Tetragonal Cs2RbGa9 from first principles

Cs2RbGa9 was built from RbGa3 (I-4m2) by replacing 66.7% of the Rb by Cs in an ordered pattern.

Method
Structure relaxed by PBE in the program GPAW. Also run on that structure: the hybrid HSE06@PBE (GPAW). Relaxed separately: the machine-learned potential PET-OMat-S.

Computing times, on virtual CPUs of a shared server
Method | k-points | One run
PBE (GPAW) | 5×5×5 | 1.8 min on 2 CPUs
HSE06@PBE (GPAW) | 3×3×3 | 2.5 min on 4 CPUs
PET-OMat-S | n/a | under 1 s on 1 CPU
One run is the wall time to compute the 12-atom cell from scratch, at fixed geometry with those k-points, plus any analysis of its bands, orbitals and charges, which differs between methods.

The HSE06@PBE k-mesh misses a band edge, which was reached by a step of 0.32 eV along the PBE bands. A review of the runs doubts the band gap, as the k-points may have missed a band edge, or a crossing of bands.

Structure
The crystal is tetragonal, I-4m2 (No. 119), with a = 6.506 Å, c = 15.345 Å. Its sites are Ga 2b (0, 0, 1/2), 8i (0, 0.208, 0.2238), 8i (0, 0.307, 0.3902); Rb 2a (0, 0, 0); Cs 4f (1/2, 0, 0.1269).

Stability
At 0 K, PET-OMat-S finds no imaginary vibration in a supercell of 24 atoms.

Properties
Band gap (eV): PBE gives 0.11, HSE06@PBE gives 0.37
Formation energy (eV/atom): PBE gives −0.161, PET-OMat-S gives −0.161
Volume per atom (Å³): PBE gives 27.06, PET-OMat-S gives 26.77
Bulk modulus (GPa): PET-OMat-S gives 29